Computed properties of Rh2As2SeS (P21)

This crystal was modelled from RhAsS (P213) by replacing 50% of the S by Se in an ordered pattern.

How was it computed?
Our DFT code relaxed the cell in HSE06, with our DFT code's soft PAW datasets, plane waves to 420 eV, Gaussian smearing of 0.02 eV, and energies, forces and stresses corrected to twice the k-points along each axis by r2SCAN's change. A copy was also relaxed with r2SCAN (our DFT code) and the machine-learned potential PET-OMAD-S+D3(BJ).

Computing times, on virtual CPUs of a shared AMD EPYC server
Method | k-points | One run
HSE06 (our DFT code) | 3×3×3 | 78 s on 2 CPUs
r2SCAN (our DFT code) | 5×5×5 | 1.9 min on 1 CPU
r2SCAN+rVV10 (VASP) | 5×5×5 | not given
TASK (GPAW) | 5×5×5 | not given
DD-r2SCANH (our DFT code) | 3×3×3 | 73 s on 2 CPUs
G0W0@r2SCAN (VASP) | 3×3×3 | not given
evGW0@PBEsol (VASP) | 2×2×2 | not given
PET-OMAD-S+D3(BJ) | n/a | under 1 s on 1 CPU
One run is the wall time to compute the 12-atom cell from scratch, at fixed geometry with those k-points, plus any analysis of its bands, orbitals and charges, which differs between methods. One run of DD-r2SCANH (our DFT code) leaves out the run for its permittivity. Semilocal runs correct the energies, forces and stresses of HSE06 (our DFT code) for a coarse k-mesh, and a single run's time leaves them out.

The formation energy's elemental references include the S8 molecule. The HSE06 k-mesh is coarse, which can put its gap about 0.05 eV off.

Where are the atoms?
Monoclinic, P21 (No. 4), with a = 5.854 Å, b = 5.855 Å, c = 5.856 Å, β = 90.6°
Se 2a (0.883, 0.134, 0.133)
S 2a (0.613, 0.363, 0.637)
As 2a (0.120, 0.369, 0.371), 2a (0.385, 0.135, 0.862)
Rh 2a (0.497, 0.250, 0.254), 2a (0.002, 0.749, 0.255)

What does the calculation predict?
Property | Method and value
Band gap (eV) | HSE06 gives 1.68, r2SCAN gives 1.17
Formation energy (eV/atom) | HSE06 gives −0.822, r2SCAN gives −0.698, PET-OMAD-S+D3(BJ) gives −0.689
Volume per atom (Å³) | HSE06 gives 16.72, r2SCAN gives 17.05, PET-OMAD-S+D3(BJ) gives 16.14
Bulk modulus (GPa) | PET-OMAD-S+D3(BJ) gives 155

In HSE06 the gap is indirect. The self-consistent evGW0@PBEsol in the program VASP gives a band gap of 1.70 eV.

What is known of its stability?
At 0 K, HSE06 finds no imaginary vibration at the zone centre. Its HSE06 energy of mixing from RhAsS and RhAsSe in the P213 structure is +13 meV/atom.